Relaxed structures: HfTiW14

One point defect at a time was put into HfTiW14: Hf-on-W antisite (site 1 of 6); W vacancy (site 3 of 6); W vacancy (site 6 of 6). The perfect cell has 32 atoms. Its lattice was held, and the atoms relaxed.

HfTiW14 (Cmmm), relaxed in r2SCAN:
{"group": "Cmmm", "cell": {"a": 6.347, "b": 9.023, "c": 8.999}, "sites": [["Hf", "2a", 0, 0, 0], ["Ti", "2b", 0, 0.5, 0], ["W", "2c", 0, 0.5, 0.5], ["W", "2d", 0, 0, 0.5], ["W", "4e", 0.25, 0.25, 0], ["W", "4f", 0.25, 0.25, 0.5], ["W", "8n", 0, 0.2507, 0.2501], ["W", "8o", 0.2479, 0.5, 0.2565]]}

HfTiW14 (Cmmm), relaxed in PBEsol:
{"group": "Cmmm", "cell": {"a": 6.313, "b": 8.979, "c": 8.952}, "sites": [["Hf", "2a", 0, 0, 0], ["Ti", "2b", 0, 0.5, 0], ["W", "2c", 0, 0.5, 0.5], ["W", "2d", 0, 0, 0.5], ["W", "4e", 0.25, 0.25, 0], ["W", "4f", 0.25, 0.25, 0.5], ["W", "8n", 0, 0.2507, 0.2501], ["W", "8o", 0.2479, 0.5, 0.2558]]}

A neutral Hf-on-W antisite (site 1 of 6) in HfTiW14 (Cmmm), 32-atom cell, relaxed in r2SCAN:
{"group": "Immm", "cell": {"a": 6.347, "b": 9.023, "c": 17.997}, "sites": [["Hf", "2d", 0, 0.5, 0], ["Hf", "4i", 0, 0, 0.2498], ["Ti", "4j", 0, 0.5, 0.2501], ["W", "2a", 0, 0, 0], ["W", "2b", 0, 0.5, 0.5], ["W", "2c", 0, 0, 0.5], ["W", "8k", 0.25, 0.25, 0.25], ["W", "8l", 0, 0.2505, 0.1252], ["W", "8l", 0, 0.2511, 0.3748], ["W", "8m", 0.2478, 0.5, 0.3777], ["W", "8m", 0.2494, 0, 0.3764], ["W", "8n", 0.2474, 0.2537, 0.5]]}

A neutral Hf-on-W antisite (site 1 of 6) in HfTiW14 (Cmmm), 32-atom cell, relaxed in PBEsol:
{"group": "Immm", "cell": {"a": 6.313, "b": 8.979, "c": 17.904}, "sites": [["Hf", "2d", 0, 0.5, 0], ["Hf", "4i", 0, 0, 0.2499], ["Ti", "4j", 0, 0.5, 0.2501], ["W", "2a", 0, 0, 0], ["W", "2b", 0, 0.5, 0.5], ["W", "2c", 0, 0, 0.5], ["W", "8k", 0.25, 0.25, 0.25], ["W", "8l", 0, 0.2504, 0.1253], ["W", "8l", 0, 0.2512, 0.3749], ["W", "8m", 0.2478, 0.5, 0.3773], ["W", "8m", 0.2497, 0, 0.3762], ["W", "8n", 0.2477, 0.2534, 0.5]]}

A neutral W vacancy (site 3 of 6) in HfTiW14 (Cmmm), 32-atom cell, relaxed in r2SCAN:
{"group": "C2/m", "cell": {"a": 11.032, "b": 17.997, "c": 6.347, "beta": 125.12}, "sites": [["Hf", "4i", 0.2377, 0.5, 0.9745], ["Ti", "4i", 0.2441, 0.5, 0.4919], ["W", "2a", 0, 0, 0], ["W", "2b", 0, 0.5, 0], ["W", "2c", 0, 0, 0.5], ["W", "4e", 0.25, 0.25, 0], ["W", "4f", 0.25, 0.25, 0.5], ["W", "4g", 0, 0.2505, 0], ["W", "4h", 0, 0.2492, 0.5], ["W", "8j", 0.0002, 0.1242, 0.7493], ["W", "8j", 0.0013, 0.375, 0.2559], ["W", "8j", 0.2482, 0.3728, 0.2483], ["W", "8j", 0.2496, 0.1298, 0.2536]]}

A neutral W vacancy (site 3 of 6) in HfTiW14 (Cmmm), 32-atom cell, relaxed in PBEsol:
{"group": "C2/m", "cell": {"a": 10.976, "b": 17.904, "c": 6.313, "beta": 125.11}, "sites": [["Hf", "4i", 0.2382, 0.5, 0.9751], ["Ti", "4i", 0.2449, 0.5, 0.4926], ["W", "2a", 0, 0, 0], ["W", "2b", 0, 0.5, 0], ["W", "2c", 0, 0, 0.5], ["W", "4e", 0.25, 0.25, 0], ["W", "4f", 0.25, 0.25, 0.5], ["W", "4g", 0, 0.2507, 0], ["W", "4h", 0, 0.2493, 0.5], ["W", "8j", 0.0003, 0.1243, 0.7494], ["W", "8j", 0.0013, 0.3751, 0.2555], ["W", "8j", 0.2481, 0.3731, 0.2483], ["W", "8j", 0.2496, 0.1294, 0.2536]]}

A neutral W vacancy (site 6 of 6) in HfTiW14 (Cmmm), 32-atom cell, relaxed in r2SCAN:
31
Lattice="6.3474 0 0 0 -9.0231 0 -3.1737 4.5115 -8.9986" pbc="T T T"
Ti 0 -4.512 -8.97
W 1.591 -2.276 -8.989
W -1.583 -2.223 -8.993
W -1.583 2.223 -8.993
W 1.591 2.276 -8.989
Hf -3.102 -4.512 -8.886
W -0.042 -2.28 -6.762
W 3.188 -2.243 -6.756
W 3.188 2.243 -6.756
W -0.042 2.28 -6.762
W 1.55 -4.512 -6.66
W -1.6 0 -6.687
W 1.596 0 -6.684
W 1.581 -6.761 -4.508
W -1.592 -6.749 -4.515
W -0.02 -4.512 -4.526
W 3.186 -4.512 -4.54
W -1.592 -2.274 -4.515
W 1.581 -2.262 -4.508
W 0 0 -4.499
W 3.169 0 -4.497
W 0 -6.775 -2.25
W 3.178 -6.78 -2.258
W 1.576 -4.512 -2.344
W 4.773 -4.512 -2.323
W 0 -2.249 -2.25
W 3.178 -2.243 -2.258
W 1.602 0 -2.279
W 4.76 0 -2.302
Hf 3.184 -4.512 -0.007
Ti 6.341 -4.512 -0.016

A neutral W vacancy (site 6 of 6) in HfTiW14 (Cmmm), 32-atom cell, relaxed in PBEsol:
31
Lattice="6.3134 0 0 0 -8.9788 0 -3.1567 4.4894 -8.952" pbc="T T T"
Ti 0.002 -4.489 -8.927
W 1.582 -2.264 -8.942
W -1.574 -2.212 -8.948
W -1.574 2.212 -8.948
W 1.582 2.264 -8.942
Hf -3.085 -4.489 -8.84
W -0.041 -2.27 -6.725
W 3.17 -2.234 -6.72
W -1.591 0 -6.659
W 1.586 0 -6.654
W 3.17 2.234 -6.72
W -0.041 2.27 -6.725
W 1.542 -4.489 -6.634
W -1.584 -6.716 -4.492
W 1.573 -6.727 -4.485
W -0.023 -4.489 -4.506
W 3.172 -4.489 -4.519
W -1.584 -2.263 -4.492
W 1.573 -2.251 -4.485
W -0.001 0 -4.474
W 3.152 0 -4.472
W 1.568 -4.489 -2.327
W 4.748 -4.489 -2.305
W 1.593 0 -2.262
W 4.735 0 -2.283
W 0 -6.741 -2.238
W 3.16 -6.746 -2.246
W 0 -2.238 -2.238
W 3.16 -2.233 -2.246
Ti -0.006 -4.489 -0.015
Hf 3.167 -4.489 -0.007
